Relaxed structures: MgCu2SnSe4

The amount of I in MgCu2SnSe4 was varied, by putting it in place of one Se atom in cells of 64, 32 and 16 atoms. In each cell the atoms and the lattice relaxed.

MgCu2SnSe4 (P-42m), relaxed in HSE06 (our DFT code):
{"group": "P-42m", "cell": {"a": 5.814, "c": 5.742}, "sites": [["Cu", "2e", 0, 0.5, 0], ["Mg", "1b", 0.5, 0.5, 0.5], ["Se", "4n", 0.2497, 0.2497, 0.2319], ["Sn", "1c", 0, 0, 0.5]]}

MgCu2SnSe4 (P-42m), relaxed in HISS (our DFT code):
{"group": "P-42m", "cell": {"a": 5.793, "c": 5.719}, "sites": [["Cu", "2e", 0, 0.5, 0], ["Mg", "1b", 0.5, 0.5, 0.5], ["Se", "4n", 0.2485, 0.2485, 0.2341], ["Sn", "1c", 0, 0, 0.5]]}

MgCu2SnSe4 (P-42m), relaxed in vdW-DF-C09 (SIESTA):
{"group": "P-42m", "cell": {"a": 5.854, "c": 5.696}, "sites": [["Cu", "2e", 0, 0.5, 0], ["Mg", "1b", 0.5, 0.5, 0.5], ["Se", "4n", 0.2541, 0.2541, 0.222], ["Sn", "1c", 0, 0, 0.5]]}

I substituting for Se in MgCu2SnSe4 (P-42m), 3.12% I, relaxed in r2SCAN (our DFT code):
64
Lattice="-0.008 11.6377 -0.009 -11.6377 0.008 -0.009 5.8317 -5.8317 11.4966" pbc="T T T"
Cu -8.73 -0.002 0.04
Cu -2.886 -0.005 0.02
Cu -5.813 2.915 0.04
Cu -5.818 8.709 0.011
Se -7.289 1.474 1.302
Se -1.463 1.483 1.291
Se -10.168 4.354 1.28
Se -4.344 4.368 1.295
Se -7.306 7.285 1.282
Se -1.472 7.287 1.279
Se -10.191 10.167 1.286
Se -4.361 10.176 1.282
Sn -5.851 5.812 2.843
Sn -0.004 5.819 2.845
Mg -2.915 8.73 2.837
Sn -5.817 0.003 2.869
Sn 0.01 0.028 2.852
Mg -8.734 2.919 2.869
Mg -2.919 2.907 2.861
Mg -8.73 8.741 2.852
Se -7.282 -1.464 4.439
Se -1.491 -1.421 4.403
Se -4.351 1.467 4.439
Se -7.287 4.346 4.441
Se -1.443 4.319 4.432
Se -4.402 7.314 4.394
Se 1.496 7.258 4.432
Se 1.476 1.464 4.45
Cu 0.191 -2.706 5.502
Cu -3.117 5.631 5.493
Cu -8.717 0.006 5.719
Cu -5.821 2.902 5.719
Cu -5.832 -2.899 5.75
Cu -2.916 0.017 5.75
Cu 0.019 2.885 5.76
Cu -8.708 5.804 5.751
Se -4.371 -1.444 7.034
Se -7.281 1.467 7.011
Se -1.465 1.464 7.038
Se -4.366 4.317 7.044
Se 1.531 4.284 7.008
Se -7.287 7.288 7.029
I -1.508 7.323 7.009
Se 1.506 -1.457 7.053
Mg 2.935 -2.916 8.628
Sn -5.838 0.023 8.61
Sn 0.011 0.006 8.614
Mg -2.907 2.888 8.619
Mg 2.948 2.866 8.616
Sn -5.829 5.812 8.605
Mg -3.061 -2.754 8.768
Sn 0.18 5.635 8.814
Se -4.355 -4.389 10.225
Se -1.426 -1.46 10.225
Se 4.363 -1.473 10.198
Se -4.349 1.459 10.189
Se 1.481 1.46 10.196
Se 4.355 4.334 10.196
Se 1.538 -4.31 10.282
Se -1.513 4.285 10.273
Cu -5.807 -2.903 11.481
Cu -2.912 -0.008 11.481
Cu 2.921 -0.006 11.484
Cu 5.821 2.894 11.484

I substituting for Se in MgCu2SnSe4 (P-42m), 3.12% I, relaxed in PBEsol (our DFT code):
64
Lattice="-0.0059 11.5731 -0.0085 -11.5731 0.0059 -0.0085 5.7979 -5.7979 11.4127" pbc="T T T"
Cu -8.682 -0.002 0.045
Cu -2.872 -0.005 0.018
Cu -5.781 2.899 0.045
Cu -5.784 8.661 0.01
Se -10.106 4.322 1.236
Se -7.268 7.249 1.247
Se -1.465 7.249 1.235
Se -10.129 10.101 1.25
Se -4.331 10.115 1.243
Se -7.253 1.47 1.267
Se -1.46 1.479 1.255
Se -4.312 4.34 1.258
Sn 0.01 0.026 2.834
Mg -8.687 2.903 2.846
Mg -2.902 2.892 2.845
Sn -5.816 5.779 2.826
Sn -0.001 5.785 2.819
Mg -8.681 8.691 2.836
Mg -2.896 8.679 2.81
Sn -5.784 0.001 2.851
Se -7.247 -1.461 4.437
Se -1.491 -1.421 4.397
Se -4.323 1.463 4.437
Se 1.473 1.462 4.446
Se -7.252 4.316 4.438
Se -1.438 4.296 4.426
Se 1.487 7.221 4.426
Se -4.368 7.281 4.389
Cu 0.151 -2.722 5.49
Cu -3.067 5.638 5.481
Cu -5.797 -2.885 5.707
Cu -8.67 0.006 5.68
Cu -2.899 0.014 5.707
Cu -5.789 2.887 5.68
Cu 0.014 2.873 5.714
Cu -8.662 5.775 5.706
Se -7.247 1.463 6.932
Se 1.52 4.264 6.931
Se -7.25 7.251 6.947
Se 1.498 -1.455 6.968
Se -4.34 -1.443 6.951
Se -1.462 1.461 6.955
Se -4.335 4.292 6.96
I -1.486 7.27 6.953
Sn -5.804 0.021 8.546
Sn 0.012 0.007 8.547
Mg -2.891 2.873 8.55
Sn -5.797 5.777 8.539
Mg 2.916 -2.898 8.558
Mg 2.931 2.852 8.556
Mg -3.05 -2.733 8.713
Sn 0.188 5.595 8.758
Se 4.333 -1.472 10.149
Se -4.317 1.456 10.14
Se 1.476 1.457 10.15
Se 4.326 4.308 10.15
Se -4.328 -4.367 10.179
Se 1.526 -4.282 10.228
Se -1.416 -1.456 10.179
Se -1.508 4.263 10.22
Cu -5.776 -2.892 11.393
Cu -2.892 -0.008 11.393
Cu 2.905 -0.007 11.396
Cu -5.782 2.884 11.388

I substituting for Se in MgCu2SnSe4 (P-42m), 6.25% I, relaxed in r2SCAN (our DFT code):
32
Lattice="-5.8646 5.8646 -5.79 -5.8253 -5.8462 5.769 5.8462 5.8253 5.769" pbc="T T T"
Mg -2.926 2.93 -2.887
Se -10.237 1.461 -1.289
Se -1.458 4.349 -1.319
Se -7.297 4.401 -1.289
Se -4.304 1.535 -1.226
Cu -3.137 5.665 -0.256
Cu -8.762 0.01 -0.002
Cu -2.912 0.007 0.019
Cu -5.845 2.927 -0.002
Cu 0.005 2.908 0.022
I -1.564 7.4 1.233
Se -7.317 1.481 1.268
Se -1.478 1.476 1.3
Se -4.387 4.354 1.307
Mg -8.742 2.906 2.837
Sn -5.864 0.028 2.861
Sn -0.019 -0.002 2.862
Mg -2.919 2.916 2.882
Mg -3.075 -2.761 3.047
Sn 0.152 5.684 3.052
Se 1.441 1.483 4.422
Se 4.352 4.394 4.422
Se -4.339 1.447 4.45
Se -1.525 4.294 4.543
Cu -5.654 3.126 5.513
Cu -2.898 -0.015 5.791
Cu 0.003 2.901 5.788
Se -4.288 -1.548 7.021
Se -1.466 1.468 7.069
Se -4.343 4.376 7.076
Se 1.461 4.375 7.071
Sn 0.012 0.008 8.631

I substituting for Se in MgCu2SnSe4 (P-42m), 6.25% I, relaxed in PBEsol (our DFT code):
32
Lattice="-5.8248 5.8248 -5.7453 -5.7942 -5.8123 5.727 5.8123 5.7942 5.727" pbc="T T T"
Se -1.453 4.319 -1.283
Se -10.171 1.45 -1.247
Se -4.28 1.528 -1.195
Se -7.253 4.367 -1.247
Cu -3.083 5.666 -0.227
Cu -8.713 0.008 0.005
Cu -2.895 0.003 0.015
Cu -5.811 2.91 0.005
Cu -0.001 2.892 0.015
Se -7.276 1.473 1.229
I -1.53 7.333 1.223
Se -1.476 1.472 1.26
Se -4.35 4.324 1.264
Sn -5.825 0.021 2.839
Sn -0.016 -0.001 2.84
Mg -8.689 2.886 2.814
Mg -8.701 -2.9 2.857
Mg -2.903 2.898 2.857
Mg -3.06 -2.743 3.03
Sn 0.165 5.638 3.041
Se -4.31 1.443 4.444
Se 1.44 1.486 4.415
Se 4.318 4.363 4.415
Se -1.519 4.271 4.532
Cu -5.657 3.074 5.5
Cu -2.883 -0.008 5.742
Cu 0.006 2.886 5.742
Se -4.269 -1.534 6.939
Se -1.463 1.467 6.987
Se -4.315 4.341 6.991
Se 1.463 4.341 6.985
Sn 0.01 0.007 8.567

I substituting for Se in MgCu2SnSe4 (P-42m), 12.5% I, relaxed in r2SCAN (our DFT code):
16
Lattice="-0.0543 -5.8189 5.7512 5.8189 0.0543 5.7512 -5.9281 0.0549 5.8614" pbc="T T T"
Sn 0.439 -0.439 3.401
Se -1.736 -1.384 4.571
Cu 0.065 -2.667 5.501
Cu 2.667 -0.065 5.501
Se -4.384 -1.49 7.052
Se 1.373 -1.373 7.067
I -1.351 -4.522 7.151
Mg -2.984 -2.89 8.664
Mg 2.821 -2.821 8.653
Se -4.502 -4.245 10.251
Se 1.33 -4.083 10.322
Se -1.628 -1.371 10.251
Cu -3.12 -5.682 11.656
Cu -0.191 -2.753 11.656
Se -1.683 -4.19 12.903
Sn -0.173 -5.7 14.422

I substituting for Se in MgCu2SnSe4 (P-42m), 12.5% I, relaxed in PBEsol (our DFT code):
16
Lattice="-0.0512 -5.7694 5.6872 5.7694 0.0512 5.6872 -5.8866 0.0661 5.8051" pbc="T T T"
Sn 0.51 -0.51 3.448
Se -1.746 -1.35 4.539
Cu 0.006 -2.674 5.471
Cu 2.674 -0.006 5.471
I -1.304 -4.516 7.036
Se -4.358 -1.463 6.96
Se 1.357 -1.357 6.953
Mg -2.935 -2.886 8.526
Mg 2.796 -2.796 8.549
Se -4.471 -4.172 10.155
Se 1.299 -4.024 10.226
Se -1.648 -1.349 10.155
Cu -3.117 -5.603 11.528
Cu -0.218 -2.704 11.528
Se -1.678 -4.143 12.741
Sn -0.171 -5.649 14.267

I substituting for Se in MgCu2SnSe4 (P-42m), 12.5% I, relaxed in HSE06 (our DFT code):
16
Lattice="0.0083 -5.9178 5.8316 5.9178 -0.0083 5.8316 -5.9191 0.0095 5.8321" pbc="T T T"
Sn 0.202 -0.203 3.142
Se -1.606 -1.504 4.547
Cu 0.151 -2.774 5.6
Cu 2.774 -0.151 5.6
Se -4.371 -1.538 7.123
I -1.457 -4.453 7.17
Se 1.482 -1.482 7.181
Mg 2.959 -2.959 8.738
Mg -3.044 -2.866 8.84
Se -4.425 -4.447 10.317
Se -1.462 -1.484 10.317
Se 1.513 -4.311 10.378
Cu -2.958 -5.888 11.722
Cu -0.022 -2.952 11.722
Se -1.502 -4.408 13.014
Sn -0.013 -5.896 14.551

I substituting for Se in MgCu2SnSe4 (P-42m), 12.5% I, relaxed in vdW-DF-C09 (SIESTA):
16
Lattice="-0.0499 -5.8487 5.7183 5.8487 0.0499 5.7183 -5.9692 0.0707 5.8385" pbc="T T T"
Sn 0.491 -0.491 3.441
Se -1.778 -1.369 4.572
Cu 0 -2.721 5.506
Cu 2.721 0 5.506
Se -4.396 -1.503 7.002
Se 1.389 -1.389 7.006
I -1.293 -4.606 7.076
Mg -2.953 -2.945 8.554
Mg 2.834 -2.834 8.614
Se -4.523 -4.212 10.186
Se -1.687 -1.376 10.186
Se 1.319 -4.07 10.29
Cu -3.174 -5.655 11.603
Cu -0.244 -2.725 11.603
Se -1.716 -4.183 12.835
Sn -0.172 -5.727 14.338
